Computed properties of In6Ga4P6SbAs3 (Pm)

In6Ga4P6SbAs3 was derived from In3Ga2P3As2 (R3m; itself made from InP by substitution) by replacing 25% of the As by Sb in an ordered pattern.

How was it computed?
The geometry is from PBE (VASP, 450 eV cutoff) under symmetry constraints. Values from the machine-learned potential PET-MAD-S 1.6 follow a separate relaxation.

Computing times, on virtual CPUs of a shared server
Method | k-points | One run
PBE (VASP) | 5×3×1 | 5.1 min on 2 CPUs
rSCAN (VASP) | 5×3×1 | 9.7 min on 4 CPUs
HSE06 (VASP) | 3×2×1 | 6.6 min on 12 CPUs
PET-MAD-S 1.6 | n/a | under 1 s on 1 CPU
One run is the wall time to compute the 20-atom cell from scratch, at fixed geometry with those k-points, plus any analysis of its bands, orbitals and charges, which differs between methods.

The formation energy's elemental references include orthorhombic P.

What does the calculation predict?
Property | PBE | PET-MAD-S 1.6
Formation energy (eV/atom) | −0.235 | −0.360
Volume per atom (Å³) | 26.05 | 25.16
Bulk modulus (GPa) | n/a | 62

It has no band gap in PBE.

What is known of its stability?
At 0 K, PET-MAD-S 1.6 finds no imaginary vibration in a supercell of 40 atoms.

Where are the atoms?
The crystal is monoclinic (Pm). Its primitive cell in fractional coordinates:
a, b, c = 4.189, 7.26, 17.298 Å; α, β, γ = 98.02°, 90°, 90°
P 0 0.9474 0.8462
P 0.5 0.4479 0.8433
P 0.5 0.0458 0.6435
P 0 0.5492 0.6413
P 0 0.7497 0.2613
P 0.5 0.256 0.2587
Ga 0 0.2027 0.6062
Ga 0.5 0.699 0.5991
Ga 0 0.7875 0.4004
Ga 0.5 0.315 0.3975
Sb 0 0.1498 0.4511
As 0.5 0.6505 0.4511
As 0.5 0.8506 0.0556
As 0 0.351 0.0513
In 0 0.997 0.996
In 0.5 0.5001 0.9933
In 0.5 0.0959 0.7943
In 0 0.5992 0.7923
In 0.5 0.9032 0.2116
In 0 0.4026 0.2061